Relaxed structures: YSc2AlN4

Films of YSc2AlN4 with (11-20) faces were cut to different thicknesses. Each has the bulk's composition, and bare surfaces. The in-plane lattice was held at the bulk's, and all atoms relaxed.

The (11-20) surface of YSc2AlN4 (R3m), 4.8 Å film, relaxed in PBE (Quantum ESPRESSO):
24
Lattice="10.5414 -0.0003 0 -0.9737 5.4635 0 0 0 16.2054" pbc="T T F"
Y -0.58 3.571 6.064
N 8.277 4.797 6.173
Sc 2.384 1.694 6.633
N 6.246 1.911 6.607
N 3.41 3.606 6.575
N 0.536 5.297 6.607
Sc 4.33 5.452 6.566
Al 7.168 3.527 6.79
Y 10.258 0.514 8.103
N 3.891 0.837 8.103
Al 7.268 1.229 8.103
N 1.066 2.394 8.103
N 8.598 2.578 8.103
Sc 4.735 2.806 8.103
Sc 1.874 4.398 8.103
N 5.876 4.751 8.103
Al 7.168 3.527 9.415
Sc 2.384 1.694 9.572
N 6.246 1.911 9.598
N 3.41 3.606 9.631
N 0.536 5.297 9.598
Sc 4.33 5.452 9.639
N 8.277 4.797 10.033
Y -0.58 3.571 10.142

The (11-20) surface of YSc2AlN4 (R3m), 6.4 Å film, relaxed in PBE (Quantum ESPRESSO):
32
Lattice="10.5414 -0.0003 0 -0.9737 5.4635 0 0 0 17.8082" pbc="T T F"
Y -0.44 2.872 6.243
N 8.84 0.276 6.472
Sc 2.476 1.404 6.638
N 6.278 2.273 6.586
N 0.552 4.869 6.558
Sc 4.309 5.397 6.587
N 3.391 3.465 6.655
Al 7.104 4.027 6.969
Al 7.635 1.333 7.409
N 8.62 3.142 7.804
N 0.968 2.105 7.868
Y 10.433 0.011 8.019
N 3.882 0.719 7.97
Sc 4.861 2.766 8.036
Sc 1.947 4.127 7.961
N 5.686 4.919 7.964
Sc 5.347 0.035 9.772
Sc 2.434 1.395 9.847
N 6.173 2.187 9.845
Y 9.946 2.743 9.789
N 3.395 3.451 9.838
N 0.481 4.837 9.94
N 9.107 0.41 10.005
Al 7.148 4.065 10.399
Al 7.591 1.295 10.839
N 3.878 0.733 11.153
N 1.039 2.137 11.25
Sc 4.796 2.665 11.222
Sc 1.989 4.136 11.17
N 5.791 5.004 11.223
N 8.354 3.008 11.337
Y 0.046 0.14 11.566

The (11-20) surface of YSc2AlN4 (R3m), 8.0 Å film, relaxed in PBE (Quantum ESPRESSO):
40
Lattice="10.5414 -0.0003 0 -0.9737 5.4635 0 0 0 19.4109" pbc="T T F"
Y -0.464 2.968 6.21
N 7.474 5.456 6.169
Sc 6.406 0.243 6.275
N 0.465 4.861 6.45
Sc 2.514 1.328 6.585
N 3.348 3.182 6.55
N 6.439 2.127 6.801
Al 7.137 3.841 6.998
N 0.905 2.134 7.814
Y 10.367 0.08 7.914
Sc 2.022 4.111 7.85
Sc 4.713 2.724 8.018
N 8.627 3.258 7.984
N 3.753 0.725 8.162
N 5.75 4.75 8.188
Al 7.548 1.576 8.364
N 8.751 0.675 9.705
Sc 2.409 1.341 9.705
N 6.334 2.24 9.705
Y -0.424 2.864 9.705
N 3.266 3.466 9.705
Al 6.819 4.289 9.705
N 0.261 4.969 9.705
Sc 4.17 5.42 9.705
Al 7.548 1.576 11.047
N 3.753 0.725 11.249
N 5.75 4.75 11.223
Sc 4.713 2.724 11.393
N 8.627 3.258 11.427
Y 10.367 0.08 11.497
N 0.905 2.134 11.597
Sc 2.022 4.111 11.561
Al 7.137 3.841 12.413
N 6.439 2.127 12.61
Sc 2.514 1.328 12.826
N 3.348 3.182 12.861
N 0.465 4.861 12.96
Sc 6.406 0.243 13.136
Y -0.464 2.968 13.201
N 7.474 5.456 13.242
